Orthorhombic FeCo4Pd2Pt3 from first principles

This crystal was derived from FeCo4Pt5 (Pmmm) by replacing 40% of the Pt by Pd in an ordered pattern.

Structure relaxed by PBEsol in the program VASP. Also run on that structure: r2SCAN (VASP). Relaxed separately: the machine-learned potential PET-OMat-S.

Computing times, on virtual CPUs of a shared Intel Xeon server
Method | k-points | One run
PBEsol (VASP) | 13×9×3 | not given
r2SCAN (VASP) | 13×9×3 | not given
PET-OMat-S | n/a | under 1 s on 1 CPU
PBEsol+DMFT (w2dynamics) | 14×10×4 | 32 min on 16 CPUs
One run is the wall time to compute the 10-atom cell from scratch, at fixed geometry with those k-points, plus any analysis of its bands, orbitals and charges, which differs between methods. DMFT's k-points and times are for primitive cells, which can have fewer atoms, and one run covers its bands and all the iterations of its loop.

The density of states is a broadened average over interpolated bands, and can be 20% or more from the value at the Fermi level itself. The spins were started parallel, and another order may lie lower.

Formation energy (eV/atom): PBEsol gives −0.041, PET-OMat-S gives −0.064
Spin moment per atom (μB): PBEsol gives 1.20, r2SCAN gives 1.31
Volume per atom (Å³): PBEsol gives 12.92, PET-OMat-S gives 13.51
Bulk modulus (GPa): PET-OMat-S gives 151
Density of states within 0.4 eV of E_F (states/eV per atom): PBEsol gives 1.12, r2SCAN gives 0.76

It has no band gap in PBEsol, and the states at the Fermi level are mainly Co d. The force field EAM disagrees on the bulk modulus, giving 219 GPa. Dynamical mean-field theory (PBEsol+DMFT in w2dynamics; U = 7.3 eV and J = 0.88 eV on Co d; U = 6.6 eV and J = 0.82 eV on Fe d; U = 5.1 eV and J = 0.7 eV on Pd d) describes the paramagnet at 600 K. Such results depend on U and J. The paramagnet is a metal whose carriers scatter off the localised d electrons of Fe, so no mass enhancement is given. It has unscreened d moments of up to 2.7 μB.

At 0 K, PET-OMat-S finds no imaginary vibration in a supercell of 80 atoms. Its PBEsol energy of mixing from FeCo4Pt5 and FeCo4Pd5 in the Pmmm structure is −4 meV/atom.

data_FeCo4Pd2Pt3
_symmetry_space_group_name_H-M 'Pmm2'
_symmetry_Int_Tables_number 25
_cell_length_a 2.65
_cell_length_b 3.676
_cell_length_c 13.269
_cell_angle_alpha 90
_cell_angle_beta 90
_cell_angle_gamma 90
loop_
_atom_site_label
_atom_site_fract_x
_atom_site_fract_y
_atom_site_fract_z
Fe1 0 0 0.9992
Co1 0 0 0.2035
Co2 0 0 0.7989
Co3 0 0 0.4012
Co4 0 0 0.598
Pt1 0.5 0.5 0.5007
Pd1 0.5 0.5 0.1011
Pt2 0.5 0.5 0.8983
Pt3 0.5 0.5 0.2996
Pd2 0.5 0.5 0.6994